Relaxed structures: TiSn2PtSe8

One point defect at a time was put into TiSn2PtSe8: Se vacancy (site 3 of 8); Sn-on-Se antisite (site 3 of 8); Sn vacancy (site 2 of 2). The perfect cell has 24 atoms. Its lattice was held, and the atoms relaxed.

A neutral Se vacancy (site 3 of 8) in TiSn2PtSe8 (P1), 24-atom cell, relaxed in rVV10:
23
Lattice="-0.0003 7.6703 -0.0004 1.6696 -3.8349 -6.5268 -11.9269 -1.9172 0.3981" pbc="T T T"
Se -2.936 -2.017 -6.308
Se -2.919 2.013 -6.305
Se -5.836 0.008 -5.878
Se -9.078 -3.838 -4.931
Se -9.093 0.005 -4.871
Se -0.249 -0.013 -4.942
Se -0.243 3.85 -4.947
Ti -4.543 -1.701 -4.399
Ti -4.539 1.699 -4.399
Se -6.774 -2.122 -3.355
Se -3.518 3.836 -3.391
Se -6.77 2.121 -3.348
Sn -10.999 -3.833 -2.913
Sn -11.048 0 -2.924
Se -3.548 -0.001 -2.895
Sn -6.113 -0.002 -1.49
Se -1.069 1.927 -1.362
Sn -5.601 3.837 -1.357
Se -1.05 5.744 -1.389
Se -9.857 -1.891 -1.295
Se -9.858 1.892 -1.289
Pt -11.871 -1.919 0.333
Pt -11.865 1.921 0.336

A neutral Se vacancy (site 3 of 8) in TiSn2PtSe8 (P1), 24-atom cell, relaxed in r2SCAN+rVV10:
23
Lattice="-0.0004 7.4833 -0.0002 1.6295 -3.7416 -6.3455 -12.1952 -1.8703 0.245" pbc="T T T"
Se -3.069 -1.909 -6.234
Se -3.063 1.908 -6.232
Se -5.993 0.003 -5.843
Se -9.416 -3.743 -4.898
Se -9.424 0.003 -4.863
Se -0.269 -0.008 -4.785
Se -0.266 3.75 -4.793
Ti -4.699 -1.666 -4.378
Ti -4.698 1.666 -4.379
Se -6.899 -2.05 -3.305
Se -6.898 2.05 -3.302
Se -3.679 3.742 -3.348
Sn -11.31 -3.741 -2.967
Sn -11.338 0.001 -2.973
Se -3.723 0 -2.875
Sn -6.185 -0.001 -1.49
Se -10.178 -1.856 -1.396
Se -10.18 1.857 -1.39
Sn -5.756 3.743 -1.446
Se -1.06 1.876 -1.329
Se -1.049 5.608 -1.345
Pt -12.15 -1.871 0.194
Pt -12.147 1.872 0.198

A neutral Sn-on-Se antisite (site 3 of 8) in TiSn2PtSe8 (P1), 24-atom cell, relaxed in rVV10:
24
Lattice="-0.0003 7.6703 -0.0004 1.6696 -3.8349 -6.5268 -11.9269 -1.9172 0.3981" pbc="T T T"
Pt -10.229 -1.915 -6.086
Pt -10.241 1.915 -6.091
Se -5.762 -0.002 -6.045
Sn -6.59 -3.842 -5.945
Se -0.298 3.797 -4.858
Se -9.154 -3.839 -4.812
Se -9.093 0.005 -4.787
Se -0.289 0.038 -4.847
Ti -4.471 -1.691 -4.582
Ti -4.486 1.699 -4.578
Se -3.477 3.835 -3.494
Se -6.712 -2 -3.442
Se -6.722 1.998 -3.43
Sn 0.678 5.748 -3.212
Se -3.379 0.004 -3.131
Sn -11.032 0.003 -2.804
Sn -5.522 3.836 -1.549
Sn -5.731 0.004 -1.443
Se -1.1 1.931 -1.296
Se -9.865 -1.906 -1.154
Se -1.156 5.74 -1.225
Se -9.861 1.904 -1.142
Se -4.42 1.877 0.136
Se -4.437 5.799 0.139

A neutral Sn-on-Se antisite (site 3 of 8) in TiSn2PtSe8 (P1), 24-atom cell, relaxed in r2SCAN+rVV10:
24
Lattice="-0.0004 7.4833 -0.0002 1.6295 -3.7416 -6.3455 -12.1952 -1.8703 0.245" pbc="T T T"
Se -5.9 -0.008 -6.071
Pt -10.541 -1.872 -6.01
Pt -10.547 1.873 -6.015
Sn -6.872 -3.74 -5.71
Se -9.488 -3.744 -4.747
Se -9.425 0.004 -4.744
Se -0.306 0.035 -4.664
Se -0.306 3.707 -4.671
Ti -4.596 -1.643 -4.602
Ti -4.607 1.643 -4.602
Se -6.835 -1.939 -3.482
Se -6.841 1.938 -3.482
Se -3.64 3.74 -3.513
Se -3.576 0.002 -3.128
Sn 0.694 5.611 -3.065
Sn -11.325 0.003 -2.825
Sn -5.663 3.74 -1.672
Sn -5.953 0.007 -1.389
Se -10.177 -1.862 -1.231
Se -10.176 1.864 -1.223
Se -1.083 1.88 -1.228
Se -1.131 5.604 -1.153
Se -4.523 1.85 -0.041
Se -4.544 5.637 -0.045

A neutral Sn vacancy (site 2 of 2) in TiSn2PtSe8 (P1), 24-atom cell, relaxed in rVV10:
23
Lattice="-0.0003 7.6703 -0.0004 1.6696 -3.8349 -6.5268 -11.9269 -1.9172 0.3981" pbc="T T T"
Se -3.107 -1.682 -6.225
Se -2.785 2.035 -6.247
Se -5.918 -3.869 -5.833
Se -0.373 3.796 -4.966
Se -9.198 -3.869 -4.862
Se -9.15 -0.032 -4.893
Se -0.332 -0.021 -4.93
Ti -4.621 1.981 -4.389
Ti -4.71 -2.215 -4.226
Sn 0.801 -1.932 -3.293
Se -6.863 1.931 -3.312
Sn 0.836 1.876 -3.301
Se -3.638 -0.05 -3.153
Se -6.89 -1.923 -3.128
Se -3.49 3.746 -3.041
Sn -5.942 0.118 -1.555
Se -1.145 1.874 -1.373
Se -1.15 5.725 -1.354
Se -9.948 -1.968 -1.265
Se -9.97 1.903 -1.293
Se -6.122 4.147 -0.212
Pt -0.034 -0.035 -0.053
Pt -0.035 3.799 -0.05

A neutral Sn vacancy (site 2 of 2) in TiSn2PtSe8 (P1), 24-atom cell, relaxed in r2SCAN+rVV10:
23
Lattice="-0.0004 7.4833 -0.0002 1.6295 -3.7416 -6.3455 -12.1952 -1.8703 0.245" pbc="T T T"
Se -3.024 1.917 -6.194
Se -3.232 -1.68 -6.15
Se -6.065 -3.77 -5.772
Se -9.524 -3.76 -4.862
Se -9.498 -0.016 -4.885
Se -0.354 -0.01 -4.785
Se -0.383 3.718 -4.816
Ti -4.796 1.933 -4.308
Ti -4.853 -2.13 -4.18
Sn 0.77 -1.88 -3.213
Sn 0.796 1.846 -3.214
Se -6.992 1.87 -3.24
Se -7.018 -1.846 -3.128
Se -3.772 -0.041 -3.081
Se -3.631 3.666 -3.029
Sn -6.062 0.078 -1.576
Se -10.268 -1.9 -1.385
Se -10.285 1.863 -1.402
Se -1.14 1.848 -1.342
Se -1.144 5.597 -1.329
Se -6.242 3.955 -0.289
Pt -0.045 -0.019 -0.051
Pt -0.046 3.723 -0.048
